Relaxed structures: Ga6PAs5

Films of Ga6PAs5 with (010) faces were cut to different thicknesses. Each has the bulk's composition, and bare surfaces. Indices refer to the conventional cell of the ordered crystal (Cm). On the cubic axes of the simpler crystal in which P and As aren't told apart, (010) is of the type {110}. The in-plane lattice was held at the bulk's, and all atoms relaxed.

Ga6PAs5 (Cm), relaxed in PBE (VASP):
{"group": "Cm", "cell": {"a": 6.987, "b": 12.103, "c": 6.987, "beta": 109.45}, "sites": [["As", "2a", 0.1255, 0.5, 0.8748], ["As", "4b", 0.1247, 0.1654, 0.8748], ["As", "4b", 0.1249, 0.3328, 0.3752], ["Ga", "2a", 0.0032, 0, 0.0095], ["Ga", "2a", 0.4913, 0, 0.4969], ["Ga", "4b", 0.0029, 0.1616, 0.4976], ["Ga", "4b", 0.4998, 0.1668, 0.9993], ["P", "2a", 0.1253, 0, 0.3749]]}

The (010) surface of Ga6PAs5 (Cm), 6.1 Å film, relaxed in PBE (VASP):
12
Lattice="6.9869 0 0 -2.3263 6.5882 0 0 0 17.0482" pbc="T T F"
As 2.354 0.822 6.265
As 4.67 4.095 6.265
Ga 2.474 3.193 6.927
Ga -2.152 6.465 6.87
Ga 3.278 0.092 8.524
As 5.654 0.943 8.524
Ga 5.665 3.466 8.524
P 1.002 4.234 8.524
Ga 2.474 3.193 10.122
Ga -2.152 6.465 10.178
As 2.354 0.822 10.783
As 4.67 4.095 10.783

The (010) surface of Ga6PAs5 (Cm), 12.1 Å film, relaxed in PBE (VASP):
24
Lattice="6.9869 0 0 -2.3263 6.5882 0 0 0 23.0996" pbc="T T F"
As 4.708 4.066 6.247
As 2.398 0.793 6.273
Ga 2.565 3.132 7.024
Ga -2.068 6.402 6.955
Ga 3.401 0.005 8.434
Ga 5.789 3.38 8.405
As 5.734 0.887 8.548
P 1.079 4.179 8.544
As 2.265 0.87 10.511
Ga 2.23 3.369 10.521
As 4.596 4.161 10.472
Ga 6.908 0.05 10.589
Ga 5.745 3.344 12.51
Ga 3.393 0.074 12.578
As 5.759 0.867 12.627
As 1.102 4.164 12.589
P 2.242 0.885 14.556
As 4.571 4.181 14.552
Ga 6.952 0.085 14.694
Ga 2.238 3.299 14.666
Ga -0.905 3.108 16.144
Ga 1.402 6.426 16.075
As 1.234 4.087 16.826
As 5.871 0.772 16.852

The (010) surface of Ga6PAs5 (Cm), 18.2 Å film, relaxed in PBE (VASP):
36
Lattice="6.9869 0 0 -2.3263 6.5882 0 0 0 29.151" pbc="T T F"
As 4.733 4.047 6.244
As 2.425 0.775 6.271
Ga -2.045 6.385 6.939
Ga 2.587 3.117 7.017
Ga -1.177 3.364 8.408
Ga 1.094 6.58 8.44
As 5.756 0.871 8.528
P 1.101 4.164 8.537
As 2.293 0.851 10.524
Ga 2.258 3.348 10.505
As 4.623 4.141 10.483
Ga 6.938 0.03 10.558
Ga 5.768 3.328 12.537
Ga 3.418 0.059 12.608
As 5.772 0.856 12.58
As 1.115 4.156 12.562
Ga 0.014 0.05 14.575
P 2.281 0.858 14.575
Ga 2.287 3.267 14.575
As 4.614 4.151 14.575
Ga 3.418 0.059 16.543
As 5.772 0.856 16.571
Ga 5.768 3.328 16.614
As 1.115 4.156 16.589
Ga 6.938 0.03 18.593
As 2.293 0.851 18.627
Ga 2.258 3.348 18.646
As 4.623 4.141 18.668
As 5.756 0.871 20.623
P 1.101 4.164 20.614
Ga -1.177 3.364 20.743
Ga 1.094 6.58 20.711
Ga 2.587 3.117 22.134
Ga -2.045 6.385 22.212
As 2.425 0.775 22.88
As 4.733 4.047 22.907
